Pd3Ni13 (P-6m2)

Pd3Ni13 was derived from Mn3Ni13 (P-6m2) by replacing Mn by Pd.

Method
Our DFT code relaxed the cell in PBEsol, with our DFT code's soft PAW datasets, plane waves to 420 eV, Gaussian smearing of 0.1 eV. That geometry also served for the hybrid HSE06 (our DFT code). A copy was also relaxed with the machine-learned potential PET-OMat-S.

Computing times, on virtual CPUs of a shared AMD EPYC server
Method | k-points | One run
PBEsol (our DFT code) | 7×7×4 | 3.2 min on 1 CPU
r2SCAN (VASP) | 7×7×4 | not given
mBEEF (VASP) | 7×7×4 | not given
HSE06 (our DFT code) | 7×7×4 | 4.1 min on 16 CPUs
PET-OMat-S | n/a | under 1 s on 1 CPU
PBEsol+DMFT (w2dynamics) | 8×8×4 | not given
One run is the wall time to compute the 16-atom cell from scratch, at fixed geometry with those k-points, plus any analysis of its bands, orbitals and charges, which differs between methods. DMFT's k-points and times are for primitive cells, which can have fewer atoms, and one run covers its bands and all the iterations of its loop.

HSE06 tends to make a metal's bands too wide and its moments too large, so a GGA is often nearer to measurement. The density of states is a broadened average over interpolated bands, and can be 20% or more from the value at the Fermi level itself. The spins were started parallel, and another order may lie lower.

Structure
The crystal is hexagonal (P-6m2). Its primitive cell in extended XYZ format, in Å:
16
Lattice="4.36 0 -2.5173 -4.36 0 -2.5173 0 8.205 0" pbc="T T T"
Pd 0 0 0
Pd -1.453 2.044 -2.517
Pd -1.453 6.161 -2.517
Ni 1.453 4.102 -2.517
Ni 0.051 0 -2.517
Ni 2.154 0 -3.732
Ni 2.154 0 -1.303
Ni -2.944 4.102 -2.517
Ni -0.708 4.102 -3.808
Ni -0.708 4.102 -1.227
Ni 2.887 2.099 -2.517
Ni 0.737 6.106 -1.276
Ni 0.737 2.099 -3.759
Ni 2.887 6.106 -2.517
Ni 0.737 2.099 -1.276
Ni 0.737 6.106 -3.759

Properties
Property | PBEsol | HSE06 | PET-OMat-S
Formation energy (eV/atom) | 0.046 | n/a | 0.036
Spin moment per atom (μB) | 0.57 | 0.80 | n/a
Volume per atom (Å³) | 11.26 | n/a | 11.71
Bulk modulus (GPa) | n/a | n/a | 192
Density of states within 0.4 eV of E_F (states/eV per atom) | 1.57 | 0.40 | n/a

It has no band gap in PBEsol, and the states at the Fermi level are mainly Ni d. It has none in HSE06 either. Dynamical mean-field theory (PBEsol+DMFT in w2dynamics; U = 8.5 eV and J = 0.93 eV on Ni d; U = 5.1 eV and J = 0.7 eV on Pd d) describes the paramagnet at 600 K. Such results depend on U and J. The paramagnet is a Fermi liquid. It has a mass enhancement of 2.5 and no large unscreened d moment.

Stability
At 0 K, PET-OMat-S finds no imaginary vibration in a supercell of 64 atoms. In PBEsol it is unstable against its elements.